Crystal record: TaTiCo2Pt2Al2 (P2/m)

TaTiCo2Pt2Al2 was modelled from TiCoPtAl (Pmma; itself made from TiAl3 by substitution) by making a 2 + 2 superlattice of Ti and Ta (100) planes (on the ordered crystal's own axes).

Method
VASP relaxed the cell in r2SCAN, with PBE PAW potentials (Al, Ti_sv, Co, Ta_pv, Pt), a 450 eV cutoff, Gaussian smearing of 0.1 eV. A copy was also relaxed with the machine-learned potential MACE-MPA-0.

Computing times, on virtual CPUs of a shared Intel Xeon server
Method | k-points | One run
r2SCAN (VASP) | 8×6×3 | not given
r2SCAN (GPAW) | 8×6×3 | 12 min on 8 CPUs
v2-sregTM (VASP) | 8×6×3 | not given
MACE-MPA-0 | n/a | under 1 s on 1 CPU
One run is the wall time to compute the 16-atom cell from scratch, at fixed geometry with those k-points, plus any analysis of its bands, orbitals and charges, which differs between methods.

The properties listed below are for a state with no moment on Co. The density of states is a broadened average over interpolated bands, and can be 20% or more from the value at the Fermi level itself. The k-mesh alone can make changes of about 3% in the density of states, so its trend here is hardly resolved.

Structure
{"space_group": "P2/m (No. 10)", "abc_angstrom": [5.549, 3.65, 11.085], "angles": [90, 90.02, 90], "sites": [["Al", "1h", 0.5, 0.5, 0.5], ["Al", "1e", 0.5, 0.5, 0], ["Al", "2n", 0.4903, 0.5, 0.2486], ["Ta", "2m", 0.2031, 0, 0.6281], ["Ti", "2m", 0.1933, 0, 0.1225], ["Co", "2n", 0.0029, 0.5, 0.2471], ["Co", "1f", 0, 0.5, 0.5], ["Co", "1b", 0, 0.5, 0], ["Pt", "2m", 0.2729, 0, 0.3754], ["Pt", "2m", 0.7207, 0, 0.1246]]}

Properties
Formation energy (eV/atom): r2SCAN gives −0.526, MACE-MPA-0 gives −0.580
Volume per atom (Å³): r2SCAN gives 14.03, MACE-MPA-0 gives 14.15
Bulk modulus (GPa): MACE-MPA-0 gives 201
Density of states within 0.4 eV of E_F (states/eV per atom): r2SCAN gives 0.71

It has no band gap in r2SCAN.

Stability
At 0 K, MACE-MPA-0 finds no imaginary vibration in a supercell of 64 atoms.